Monoclinic VP4 from first principles

The starting structure is a guess, made by putting other elements into another crystal's structure, and relaxing or resizing it with learned potentials.

Structure relaxed by r2SCAN in the program VASP. Also run on that structure: the hybrid HSE06 (VASP). Relaxed separately: the machine-learned potential MACE-MPA-0.

Computing times, on virtual CPUs of a shared Intel Xeon server
Method | k-points | One run
r2SCAN (VASP) | 12×12×7 | not given
r2SCAN (GPAW) | 12×12×7 | 4.3 min on 8 CPUs
r2SCAN-L (VASP) | 12×12×7 | not given
r2SCAN+rVV10 (VASP) | 12×12×7 | not given
HSE06 (VASP) | 12×12×6 | not given
MACE-MPA-0 | n/a | under 1 s on 1 CPU
PBEsol+DMFT (w2dynamics) | 12×8×12 | not given
One run is the wall time to compute the 5-atom cell from scratch, at fixed geometry with those k-points, plus any analysis of its bands, orbitals and charges, which differs between methods. HSE06 (VASP) takes its exact exchange from every second k-point along each axis. DMFT's k-points and times are for primitive cells, which can have fewer atoms, and one run covers its bands and all the iterations of its loop.

The formation energy's elemental references include orthorhombic P. HSE06 tends to make a metal's bands too wide and its moments too large, so a GGA is often nearer to measurement. The density of states is a broadened average over interpolated bands, and can be 20% or more from the value at the Fermi level itself.

data_VP4
_symmetry_space_group_name_H-M 'C2/m'
_symmetry_Int_Tables_number 12
_cell_length_a 9.979
_cell_length_b 3.205
_cell_length_c 5.136
_cell_angle_alpha 90
_cell_angle_beta 108.82
_cell_angle_gamma 90
loop_
_atom_site_label
_atom_site_fract_x
_atom_site_fract_y
_atom_site_fract_z
P1 0.2265 0 0.3392
P2 0.4358 0 0.2779
V1 0 0 0

Formation energy (eV/atom): r2SCAN gives −0.382, MACE-MPA-0 gives −0.386
Volume per atom (Å³): r2SCAN gives 15.55, MACE-MPA-0 gives 14.90
Bulk modulus (GPa): MACE-MPA-0 gives 110
Density of states at E_F (states/eV per atom): r2SCAN gives 0.38, HSE06 gives 0.24

It has no band gap in r2SCAN, and the states at the Fermi level are mainly V d. It has none in HSE06 either. Dynamical mean-field theory (PBEsol+DMFT in w2dynamics; U = 4.9 eV and J = 0.64 eV on V d; a static U of 2 eV on P p) describes the paramagnet at 600 K. Such results depend on U and J, and some true Mott insulators stay metals. The paramagnet is a Fermi liquid. It has a mass enhancement of 1.5 and no large unscreened d moment.

A sample of this composition has been made, with a cell that fits C2/c (Jeitschko et al., 1984).

At 0 K, MACE-MPA-0 finds no imaginary vibration in a supercell of 40 atoms.